Relaxed structures: BaAg2SiSTe3

In BaAg2SiSTe3, every Ba atom was replaced by Ca, Sr or Pb. Each began in the structure of BaAg2SiSTe3, and the atoms and the lattice relaxed within its symmetry.

BaAg2SiSTe3 (Cm), relaxed in BEEF-vdW (VASP):
{"group": "Cm", "cell": {"a": 9.231, "b": 10.609, "c": 6.764, "beta": 130.04}, "sites": [["Ag", "4b", 0.0018, 0.2392, 0.0033], ["Ba", "2a", 0.0428, 0.5, 0.5254], ["S", "2a", 0.455, 0.5, 0.1], ["Si", "2a", 0.4966, 0.5, 0.4471], ["Te", "2a", 0.3446, 0, 0.8523], ["Te", "4b", 0.3562, 0.3035, 0.4837]]}

BaAg2SiSTe3 (Cm), relaxed in r2SCAN+rVV10 (our DFT code):
{"group": "Cm", "cell": {"a": 8.868, "b": 10.446, "c": 6.547, "beta": 129.02}, "sites": [["Ag", "4b", 0.4938, 0.2597, 0.9908], ["Ba", "2a", 0.0456, 0.5, 0.5401], ["S", "2a", 0.477, 0.5, 0.1093], ["Si", "2a", 0.0007, 0, 0.4511], ["Te", "2a", 0.3448, 0, 0.8715], ["Te", "4b", 0.3496, 0.3025, 0.4726]]}

BaAg2SiSTe3 (Cm), relaxed in r2SCANh+SOC (our DFT code):
{"group": "Cm", "cell": {"a": 9.134, "b": 10.426, "c": 6.652, "beta": 129.99}, "sites": [["Ag", "4b", 0.4995, 0.2612, 0.9983], ["Ba", "2a", 0.0446, 0.5, 0.5317], ["S", "2a", 0.462, 0.5, 0.1033], ["Si", "2a", 0.4986, 0.5, 0.4503], ["Te", "2a", 0.3439, 0, 0.8597], ["Te", "4b", 0.3535, 0.3034, 0.4786]]}

BaAg2SiSTe3 (Cm), relaxed in LDA (SIESTA):
{"group": "Cm", "cell": {"a": 8.75, "b": 10.175, "c": 6.288, "beta": 127.53}, "sites": [["Ag", "4b", 0.4776, 0.2591, 0.9724], ["Ba", "2a", 0.0701, 0.5, 0.5877], ["S", "2a", 0.0083, 0, 0.1201], ["Si", "2a", 0.0053, 0, 0.4561], ["Te", "2a", 0.3383, 0, 0.8959], ["Te", "4b", 0.3389, 0.2971, 0.447]]}

CaAg2SiSTe3 (Cm), relaxed in PBEsol (our DFT code):
{"group": "Cm", "cell": {"a": 9.543, "b": 9.005, "c": 6.981, "beta": 131.65}, "sites": [["Ag", "4b", 0.0053, 0.2271, 0.9895], ["Ca", "2a", 0.0929, 0.5, 0.6919], ["S", "2a", 0.39, 0.5, 0.7233], ["Si", "2a", 0.4776, 0.5, 0.5108], ["Te", "2a", 0.3286, 0, 0.8002], ["Te", "4b", 0.3776, 0.2662, 0.2531]]}

CaAg2SiSTe3 (Cm), relaxed in BEEF-vdW (VASP):
{"group": "Cm", "cell": {"a": 9.592, "b": 9.281, "c": 7.227, "beta": 129.65}, "sites": [["Ag", "4b", 0.4906, 0.2715, 0.9999], ["Ca", "2a", 0.4381, 0, 0.3761], ["S", "2a", 0.1031, 0, 0.2673], ["Si", "2a", 0.0155, 0, 0.476], ["Te", "2a", 0.1704, 0.5, 0.2032], ["Te", "4b", 0.1184, 0.2258, 0.7331]]}

CaAg2SiSTe3 (Cm), relaxed in r2SCAN+rVV10 (our DFT code):
{"group": "Cm", "cell": {"a": 9.639, "b": 9.065, "c": 7.009, "beta": 131.64}, "sites": [["Ag", "4b", 0.0051, 0.2296, 0.9961], ["Ca", "2a", 0.0923, 0.5, 0.6819], ["S", "2a", 0.3958, 0.5, 0.7273], ["Si", "2a", 0.4802, 0.5, 0.5144], ["Te", "2a", 0.3254, 0, 0.7837], ["Te", "4b", 0.3756, 0.2683, 0.256]]}

CaAg2SiSTe3 (Cm), relaxed in r2SCANh+SOC (our DFT code):
{"group": "Cm", "cell": {"a": 9.547, "b": 9.152, "c": 7.09, "beta": 130.37}, "sites": [["Ag", "4b", 0.0049, 0.2304, 0.9996], ["Ca", "2a", 0.0743, 0.5, 0.6403], ["S", "2a", 0.4043, 0.5, 0.7394], ["Si", "2a", 0.485, 0.5, 0.5216], ["Te", "2a", 0.3287, 0, 0.7869], ["Te", "4b", 0.3764, 0.2735, 0.262]]}

SrAg2SiSTe3 (Cm), relaxed in PBEsol (our DFT code):
{"group": "Cm", "cell": {"a": 9.445, "b": 9.79, "c": 6.736, "beta": 133.11}, "sites": [["Ag", "4b", 0.003, 0.2323, 0.0272], ["S", "2a", 0.4084, 0.5, 0.0625], ["Si", "2a", 0.4892, 0.5, 0.4438], ["Sr", "2a", 0.0529, 0.5, 0.4887], ["Te", "2a", 0.3534, 0, 0.8359], ["Te", "4b", 0.3726, 0.2888, 0.5067]]}

SrAg2SiSTe3 (Cm), relaxed in r2SCAN (our DFT code):
{"group": "Cm", "cell": {"a": 9.258, "b": 10.151, "c": 6.659, "beta": 131.01}, "sites": [["Ag", "4b", 0.0011, 0.2369, 0.0144], ["S", "2a", 0.431, 0.5, 0.0776], ["Si", "2a", 0.4934, 0.5, 0.4451], ["Sr", "2a", 0.0537, 0.5, 0.5187], ["Te", "2a", 0.3481, 0, 0.8467], ["Te", "4b", 0.3633, 0.2958, 0.4909]]}

SrAg2SiSTe3 (Cm), relaxed in BEEF-vdW (VASP):
{"group": "Cm", "cell": {"a": 9.377, "b": 10.311, "c": 6.758, "beta": 130.99}, "sites": [["Ag", "4b", 0.0033, 0.2375, 0.0184], ["S", "2a", 0.4264, 0.5, 0.0757], ["Si", "2a", 0.4915, 0.5, 0.4418], ["Sr", "2a", 0.0528, 0.5, 0.5184], ["Te", "2a", 0.3464, 0, 0.8384], ["Te", "4b", 0.3656, 0.2963, 0.4938]]}

SrAg2SiSTe3 (Cm), relaxed in r2SCAN+rVV10 (our DFT code) (doubtful: it relaxed to a cell whose proportions differ from the given one's by over 8%):
{"group": "Cm", "cell": {"a": 8.924, "b": 10.227, "c": 6.55, "beta": 129.88}, "sites": [["Ag", "4b", 0.4981, 0.2616, 0.0126], ["S", "2a", 0.4384, 0.5, 0.0785], ["Si", "2a", 0.4945, 0.5, 0.4443], ["Sr", "2a", 0.0513, 0.5, 0.5202], ["Te", "2a", 0.3523, 0, 0.8507], ["Te", "4b", 0.3612, 0.2963, 0.4899]]}

SrAg2SiSTe3 (Cm), relaxed in r2SCANh+SOC (our DFT code):
{"group": "Cm", "cell": {"a": 9.234, "b": 10.16, "c": 6.649, "beta": 130.92}, "sites": [["Ag", "4b", 0.001, 0.2369, 0.0131], ["S", "2a", 0.4321, 0.5, 0.079], ["Si", "2a", 0.4939, 0.5, 0.4457], ["Sr", "2a", 0.0537, 0.5, 0.5209], ["Te", "2a", 0.3475, 0, 0.8474], ["Te", "4b", 0.3629, 0.2964, 0.4897]]}

PbAg2SiSTe3 (Cm), relaxed in PBEsol (our DFT code):
{"group": "Cm", "cell": {"a": 9.014, "b": 9.992, "c": 6.642, "beta": 131.49}, "sites": [["Ag", "4b", 0.0045, 0.2357, 0.0188], ["Pb", "2a", 0.0396, 0.5, 0.542], ["S", "2a", 0.4198, 0.5, 0.0555], ["Si", "2a", 0.4901, 0.5, 0.4321], ["Te", "2a", 0.3606, 0, 0.833], ["Te", "4b", 0.368, 0.2937, 0.4993]]}

PbAg2SiSTe3 (Cm), relaxed in r2SCAN (our DFT code):
{"group": "Cm", "cell": {"a": 9.275, "b": 10.15, "c": 6.801, "beta": 132.18}, "sites": [["Ag", "4b", 0.0074, 0.2338, 0.0113], ["Pb", "2a", 0.035, 0.5, 0.5652], ["S", "2a", 0.4201, 0.5, 0.0617], ["Si", "2a", 0.4919, 0.5, 0.4323], ["Te", "2a", 0.3562, 0, 0.8312], ["Te", "4b", 0.3685, 0.2978, 0.4929]]}

PbAg2SiSTe3 (Cm), relaxed in BEEF-vdW (VASP):
{"group": "Cm", "cell": {"a": 9.422, "b": 10.307, "c": 6.916, "beta": 132.06}, "sites": [["Ag", "4b", 0.0096, 0.2351, 0.0144], ["Pb", "2a", 0.0356, 0.5, 0.5648], ["S", "2a", 0.4189, 0.5, 0.0635], ["Si", "2a", 0.4895, 0.5, 0.4291], ["Te", "2a", 0.352, 0, 0.823], ["Te", "4b", 0.3698, 0.2985, 0.4948]]}

PbAg2SiSTe3 (Cm), relaxed in r2SCAN+rVV10 (our DFT code):
{"group": "Cm", "cell": {"a": 8.913, "b": 10.169, "c": 6.63, "beta": 130.53}, "sites": [["Ag", "4b", 0.0027, 0.2373, 0.0111], ["Pb", "2a", 0.0441, 0.5, 0.5597], ["S", "2a", 0.4279, 0.5, 0.0635], ["Si", "2a", 0.4915, 0.5, 0.4332], ["Te", "2a", 0.3565, 0, 0.8385], ["Te", "4b", 0.3648, 0.2959, 0.4908]]}

PbAg2SiSTe3 (Cm), relaxed in r2SCANh+SOC (our DFT code):
{"group": "Cm", "cell": {"a": 9.349, "b": 10.15, "c": 6.841, "beta": 132.83}, "sites": [["Ag", "4b", 0.0092, 0.2317, 0.0119], ["Pb", "2a", 0.0278, 0.5, 0.5653], ["S", "2a", 0.4162, 0.5, 0.0595], ["Si", "2a", 0.492, 0.5, 0.4313], ["Te", "2a", 0.3575, 0, 0.8293], ["Te", "4b", 0.3716, 0.2988, 0.4947]]}

PbAg2SiSTe3 (Cm), relaxed in LDA (SIESTA):
{"group": "Cm", "cell": {"a": 8.738, "b": 10.046, "c": 6.514, "beta": 130.26}, "sites": [["Ag", "4b", 0.4989, 0.264, 0.0164], ["Pb", "2a", 0.0437, 0.5, 0.5378], ["S", "2a", 0.4273, 0.5, 0.0573], ["Si", "2a", 0.4916, 0.5, 0.4343], ["Te", "2a", 0.3634, 0, 0.8439], ["Te", "4b", 0.3657, 0.292, 0.4962]]}

SrAg2SiSTe3 (Cm), held on the lattice of BaAg2SiSTe3, relaxed in HSE06 (our DFT code):
{"group": "Cm", "cell": {"a": 9.308, "b": 10.351, "c": 6.72, "beta": 130.74}, "sites": [["Ag", "4b", 0.0032, 0.2366, 0.0113], ["S", "2a", 0.4338, 0.5, 0.0829], ["Si", "2a", 0.4934, 0.5, 0.4458], ["Sr", "2a", 0.0555, 0.5, 0.5301], ["Te", "2a", 0.3449, 0, 0.8404], ["Te", "4b", 0.3606, 0.2998, 0.4885]]}

SrAg2SiSTe3 (Cm), held on the lattice of BaAg2SiSTe3, relaxed in PBEsol (our DFT code):
{"group": "Cm", "cell": {"a": 9.147, "b": 10.162, "c": 6.687, "beta": 131.45}, "sites": [["Ag", "4b", 0.0008, 0.234, 0.0171], ["S", "2a", 0.426, 0.5, 0.073], ["Si", "2a", 0.4921, 0.5, 0.444], ["Sr", "2a", 0.0509, 0.5, 0.5104], ["Te", "2a", 0.3563, 0, 0.8416], ["Te", "4b", 0.364, 0.2949, 0.4977]]}

SrAg2SiSTe3 (Cm), held on the lattice of BaAg2SiSTe3, relaxed in r2SCAN (our DFT code):
{"group": "Cm", "cell": {"a": 9.146, "b": 10.422, "c": 6.651, "beta": 129.96}, "sites": [["Ag", "4b", 0.0011, 0.2377, 0.0087], ["S", "2a", 0.4407, 0.5, 0.0845], ["Si", "2a", 0.4944, 0.5, 0.4456], ["Sr", "2a", 0.0551, 0.5, 0.5323], ["Te", "2a", 0.347, 0, 0.8472], ["Te", "4b", 0.3578, 0.2996, 0.4858]]}

SrAg2SiSTe3 (Cm), held on the lattice of BaAg2SiSTe3, relaxed in BEEF-vdW (VASP):
{"group": "Cm", "cell": {"a": 9.227, "b": 10.611, "c": 6.764, "beta": 130.03}, "sites": [["Ag", "4b", 0.0029, 0.238, 0.0108], ["S", "2a", 0.4367, 0.5, 0.0841], ["Si", "2a", 0.4925, 0.5, 0.4423], ["Sr", "2a", 0.0548, 0.5, 0.5339], ["Te", "2a", 0.3463, 0, 0.8397], ["Te", "4b", 0.3594, 0.3007, 0.4885]]}

SrAg2SiSTe3 (Cm), held on the lattice of BaAg2SiSTe3, relaxed in r2SCAN+rVV10 (our DFT code):
{"group": "Cm", "cell": {"a": 8.871, "b": 10.444, "c": 6.546, "beta": 129.02}, "sites": [["Ag", "4b", 0.4981, 0.261, 0.007], ["S", "2a", 0.4478, 0.5, 0.0856], ["Si", "2a", 0.4954, 0.5, 0.4456], ["Sr", "2a", 0.0535, 0.5, 0.5316], ["Te", "2a", 0.3499, 0, 0.8529], ["Te", "4b", 0.3561, 0.2993, 0.4845]]}

SrAg2SiSTe3 (Cm), held on the lattice of BaAg2SiSTe3, relaxed in r2SCANh+SOC (our DFT code):
{"group": "Cm", "cell": {"a": 9.132, "b": 10.426, "c": 6.652, "beta": 129.98}, "sites": [["Ag", "4b", 0.0013, 0.2374, 0.008], ["S", "2a", 0.4408, 0.5, 0.0856], ["Si", "2a", 0.4945, 0.5, 0.446], ["Sr", "2a", 0.0547, 0.5, 0.5331], ["Te", "2a", 0.3466, 0, 0.847], ["Te", "4b", 0.3579, 0.3003, 0.4855]]}
